Relaxed structures: LaSeF

In LaSeF, every La atom was replaced by Sc or Lu. Each began in the structure of LaSeF, and the atoms and the lattice relaxed within its symmetry.

LaSeF (P4/nmm), relaxed in SCAN+rVV10 (VASP):
{"group": "P4/nmm", "origin": 2, "cell": {"a": 4.144, "c": 7.117}, "sites": [["F", "2a", 0.25, 0.75, 0], ["La", "2c", 0.25, 0.25, 0.7823], ["Se", "2c", 0.25, 0.25, 0.3482]]}

ScSeF (P4/nmm), relaxed in SCAN+rVV10 (VASP):
{"group": "P4/nmm", "origin": 2, "cell": {"a": 3.63, "c": 6.853}, "sites": [["F", "2a", 0.25, 0.75, 0], ["Sc", "2c", 0.25, 0.25, 0.7888], ["Se", "2c", 0.25, 0.25, 0.3601]]}

LuSeF (P4/nmm), relaxed in r2SCAN (VASP):
{"group": "P4/nmm", "origin": 2, "cell": {"a": 3.79, "c": 7.043}, "sites": [["F", "2a", 0.25, 0.75, 0], ["Lu", "2c", 0.25, 0.25, 0.7841], ["Se", "2c", 0.25, 0.25, 0.3555]]}

LuSeF (P4/nmm), relaxed in PBEsol (VASP):
{"group": "P4/nmm", "origin": 2, "cell": {"a": 3.758, "c": 6.982}, "sites": [["F", "2a", 0.25, 0.75, 0], ["Lu", "2c", 0.25, 0.25, 0.7832], ["Se", "2c", 0.25, 0.25, 0.3595]]}

LuSeF (P4/nmm), relaxed in SCAN+rVV10 (VASP):
{"group": "P4/nmm", "origin": 2, "cell": {"a": 3.762, "c": 6.974}, "sites": [["F", "2a", 0.25, 0.75, 0], ["Lu", "2c", 0.25, 0.25, 0.7838], ["Se", "2c", 0.25, 0.25, 0.3564]]}

LuSeF (P4/nmm), held on the lattice of LaSeF, relaxed in r2SCAN (VASP):
{"group": "P4/nmm", "origin": 2, "cell": {"a": 4.153, "c": 7.164}, "sites": [["F", "2a", 0.25, 0.75, 0], ["Lu", "2c", 0.25, 0.25, 0.7819], ["Se", "2c", 0.25, 0.25, 0.3498]]}

LuSeF (P4/nmm), held on the lattice of LaSeF, relaxed in PBEsol (VASP):
{"group": "P4/nmm", "origin": 2, "cell": {"a": 4.1, "c": 7.105}, "sites": [["F", "2a", 0.25, 0.75, 0], ["Lu", "2c", 0.25, 0.25, 0.7813], ["Se", "2c", 0.25, 0.25, 0.3534]]}

LuSeF (P4/nmm), held on the lattice of LaSeF, relaxed in SCAN+rVV10 (VASP):
{"group": "P4/nmm", "origin": 2, "cell": {"a": 4.144, "c": 7.117}, "sites": [["F", "2a", 0.25, 0.75, 0], ["Lu", "2c", 0.25, 0.25, 0.7824], ["Se", "2c", 0.25, 0.25, 0.3501]]}
